Crystal record: Cd3Sn2S3Te2 (R3m)

This crystal was built from Pb3Sn2S3Se2 (R3m; itself made from PbS by substitution) by replacing Se by Te, then replacing Pb by Cd.

Method
PBEsol: plane-wave DFT (VASP), gave the structure
HSE06: hybrid DFT (VASP), at the PBEsol geometry
PET-OMAD-S: machine-learned potential, relaxed for itself

Computing times, on virtual CPUs of a shared Intel Xeon server
Method | k-points | One run
PBEsol (VASP) | 8×8×2 | 5.6 min on 1 CPU
r2SCAN (VASP) | 8×8×2 | 7.2 min on 2 CPUs
HSE06 (VASP) | 8×8×2 | 23 min on 16 CPUs
PET-OMAD-S | n/a | under 1 s on 1 CPU
One run is the wall time to compute the 10-atom cell from scratch, at fixed geometry with those k-points, plus any analysis of its bands, orbitals and charges, which differs between methods. HSE06 (VASP) takes its exact exchange from every second k-point along each axis.

A machine-learned potential finds that this structure, once disturbed, distorts and gains at least 69 meV per atom. The formation energy's elemental references include the S8 molecule. HSE06 tends to make a metal's bands too wide and its moments too large, so a GGA is often nearer to measurement. The density of states is a broadened average over interpolated bands, and can be 20% or more from the value at the Fermi level itself.

Properties
Property | Method and value
Formation energy (eV/atom) | PBEsol gives −0.376, PET-OMAD-S gives −0.388
Volume per atom (Å³) | PBEsol gives 24.08, PET-OMAD-S gives 23.98
Bulk modulus (GPa) | PET-OMAD-S gives 59
Density of states at E_F (states/eV per atom) | PBEsol gives 0.11, HSE06 gives 0.03

It has no band gap in PBEsol. It has none in HSE06 either.

Stability
At 0 K, PET-OMAD-S finds no imaginary vibration in a supercell of 40 atoms.

Structure
The crystal is trigonal (R3m). Its primitive cell in extended XYZ format, in Å:
10
Lattice="2.0474 3.5461 0 4.0947 0 0 -2.0473 -1.182 -16.5862" pbc="T T T"
S 4.095 2.364 -1.791
S 2.047 1.182 -8.602
S 4.095 2.364 -11.511
Te 0 0 -5
Te 0 0 -14.751
Sn 0 0 -0.083
Sn 4.095 2.364 -6.941
Cd 2.047 1.182 -3.13
Cd 0 0 -9.958
Cd 2.047 1.182 -12.869